Relaxed structures: Ni6Ge2Si

In Ni6Ge2Si, every Ni atom was replaced by Ti, Pd or Pt. Each began in the structure of Ni6Ge2Si, and the atoms and the lattice relaxed within its symmetry.

Ni6Ge2Si (P-62m), relaxed in optPBE-vdW (VASP) (doubtful: it relaxed to a cell whose proportions differ from the given one's by over 8%):
{"group": "P-62m", "cell": {"a": 6.273, "c": 3.191}, "sites": [["Ge", "2c", "1/3", "2/3", 0], ["Ni", "3f", 0, 0.2601, 0], ["Ni", "3g", 0, 0.6158, 0.5], ["Si", "1b", 0, 0, 0.5]]}

Ti6Ge2Si (P-62m), relaxed in optPBE-vdW (VASP):
{"group": "P-62m", "cell": {"a": 6.926, "c": 3.536}, "sites": [["Ge", "2c", "1/3", "2/3", 0], ["Si", "1b", 0, 0, 0.5], ["Ti", "3f", 0, 0.2542, 0], ["Ti", "3g", 0, 0.6009, 0.5]]}

Pd6Ge2Si (P-62m), relaxed in PBEsol (our DFT code):
{"group": "P-62m", "cell": {"a": 6.587, "c": 3.451}, "sites": [["Ge", "2c", "1/3", "2/3", 0], ["Pd", "3f", 0, 0.2588, 0], ["Pd", "3g", 0, 0.6092, 0.5], ["Si", "1b", 0, 0, 0.5]]}

Pd6Ge2Si (P-62m), relaxed in optPBE-vdW (VASP):
{"group": "P-62m", "cell": {"a": 6.705, "c": 3.528}, "sites": [["Ge", "2c", "1/3", "2/3", 0], ["Pd", "3f", 0, 0.2581, 0], ["Pd", "3g", 0, 0.6089, 0.5], ["Si", "1b", 0, 0, 0.5]]}

Pt6Ge2Si (P-62m), relaxed in PBEsol (our DFT code):
{"group": "P-62m", "cell": {"a": 6.605, "c": 3.549}, "sites": [["Ge", "2c", "1/3", "2/3", 0], ["Pt", "3f", 0, 0.2674, 0], ["Pt", "3g", 0, 0.6202, 0.5], ["Si", "1b", 0, 0, 0.5]]}

Pt6Ge2Si (P-62m), relaxed in optPBE-vdW (VASP):
{"group": "P-62m", "cell": {"a": 6.705, "c": 3.633}, "sites": [["Ge", "2c", "1/3", "2/3", 0], ["Pt", "3f", 0, 0.2681, 0], ["Pt", "3g", 0, 0.6218, 0.5], ["Si", "1b", 0, 0, 0.5]]}

Pd6Ge2Si (P-62m), held on the lattice of Ni6Ge2Si, relaxed in PBEsol (our DFT code):
{"group": "P-62m", "cell": {"a": 6.396, "c": 2.87}, "sites": [["Ge", "2c", "1/3", "2/3", 0], ["Pd", "3f", 0, 0.2727, 0], ["Pd", "3g", 0, 0.6163, 0.5], ["Si", "1b", 0, 0, 0.5]]}

Pd6Ge2Si (P-62m), held on the lattice of Ni6Ge2Si, relaxed in optPBE-vdW (VASP) (doubtful: it relaxed to a cell whose proportions differ from the given one's by over 8%):
{"group": "P-62m", "cell": {"a": 6.273, "c": 3.191}, "sites": [["Ge", "2c", "1/3", "2/3", 0], ["Pd", "3f", 0, 0.2609, 0], ["Pd", "3g", 0, 0.6065, 0.5], ["Si", "1b", 0, 0, 0.5]]}
